Crystal record: NbTiN2Br2 (P-6m2)

This crystal was built from NbMoN2I2 (P-6m2; itself made from MoSe2 by substitution) by replacing I by Br, then replacing Mo by Ti.

PBEsol: plane-wave DFT (VASP), gave the structure
PET-OMat-S: machine-learned potential, relaxed for itself

Computing times, on virtual CPUs of a shared server
Method | k-points | One run
PBEsol (VASP) | 13×13×3 | 2.1 min on 1 CPU
PET-OMat-S | n/a | under 1 s on 1 CPU
One run is the wall time to compute the 6-atom cell from scratch, at fixed geometry with those k-points, plus any analysis of its bands, orbitals and charges, which differs between methods.

The density of states is a broadened average over interpolated bands, and can be 20% or more from the value at the Fermi level itself. The formation energy's elemental references include the Br2 molecule.

The crystal is hexagonal (P-6m2). Its primitive cell in POSCAR format:
NbTiN2Br2
1.0
3.3457 0 0
-1.6728 2.8974 0
0 0 10.9451
N Nb Ti Br
2 1 1 2
Direct
0.6667 0.3333 0.072
0.6667 0.3333 0.928
0.3333 0.6667 0
0.6667 0.3333 0.5
0.3333 0.6667 0.6543
0.3333 0.6667 0.3457

At 0 K, PET-OMat-S finds a vibration that is very soft or unstable.

Formation energy (eV/atom): PBEsol gives −0.757, PET-OMat-S gives −0.668
Volume per atom (Å³): PBEsol gives 17.68, PET-OMat-S gives 19.78
Density of states at E_F (states/eV per atom): PBEsol gives 0.41

It has no band gap in PBEsol, and the states at the Fermi level are mainly Nb d.